Crystal record: B4PAsBiSb (Pm)

This crystal was built from B4PAsSb2 (R3m; itself made from BAs by substitution) by replacing 50% of the Sb by Bi in an ordered pattern.

How was it computed?
VASP relaxed the cell in HSE06, with PBE PAW potentials (B, P, As, Sb_GW, Bi_d), a 520 eV cutoff, Gaussian smearing of 0.02 eV, 25% exact exchange screened at 0.2 1/Å, and energies, forces and stresses corrected to twice the k-points along each axis by r2SCAN's change. A copy was also relaxed with r2SCAN (VASP).

Computing times, on virtual CPUs of a shared Intel Xeon server
Method | k-points | One run
HSE06 (VASP) | 5×3×2 | 7.9 min on 16 CPUs
r2SCAN (VASP) | 7×4×2 | 3.2 min on 2 CPUs
revTPSS (VASP) | 7×4×2 | 6.9 min on 1 CPU
mBEEF (VASP) | 7×4×2 | 6.4 min on 1 CPU
M08-HX (VASP) | 4×2×1 | 11 min on 2 CPUs
One run is the wall time to compute the 16-atom cell from scratch, at fixed geometry with those k-points, plus any analysis of its bands, orbitals and charges, which differs between methods. Semilocal runs correct the energies, forces and stresses of HSE06 (VASP) for a coarse k-mesh, and a single run's time leaves them out.

Spin-orbit coupling is left out of the properties listed below, though the crystal holds Bi and Sb. The formation energy's elemental references include orthorhombic P. The HSE06 k-mesh is coarse, which can put its gap about 0.05 eV off.

Where are the atoms?
The crystal is monoclinic (Pm). Its primitive cell in extended XYZ format, in Å:
16
Lattice="-1.7674 -3.0613 0 -5.3042 3.0624 -0.0001 1.7679 -1.0207 -11.5971" pbc="T T T"
B -0.032 0.019 -1.981
B -3.503 -0.019 -1.967
B -3.534 2.04 -5.189
B -1.77 -1.019 -5.14
B 0.033 -2.06 -7.853
B -1.8 1.04 -7.87
B 0.004 -0.002 -11.076
B -3.54 0.003 -11.028
P -0.006 0.004 -0.048
P -3.529 -0.003 -0.05
As 0.003 -2.042 -5.819
As -1.771 1.022 -5.818
Bi -3.535 2.041 -2.856
Bi 0.001 -0.001 -8.734
Sb -1.769 -1.02 -2.836
Sb -3.538 0.002 -8.714

What does the calculation predict?
Property | Method and value
Band gap (eV) | HSE06 gives 0.85, r2SCAN gives 0.42
Formation energy (eV/atom) | HSE06 gives 0.284, r2SCAN gives 0.292
Volume per atom (Å³) | HSE06 gives 15.69, r2SCAN gives 15.92

In HSE06 the gap is indirect; the valence edge is mainly B p and Bi p. M08-HX typically makes a semiconductor's gap 2.1 eV too wide. The hybrid M08-HX in the program VASP disagrees on the band gap, giving 2.80 eV.

What is known of its stability?
At 0 K, the machine-learned potential PET-OMAD-S finds no imaginary vibration in a supercell of 64 atoms. In HSE06 it is unstable against its elements.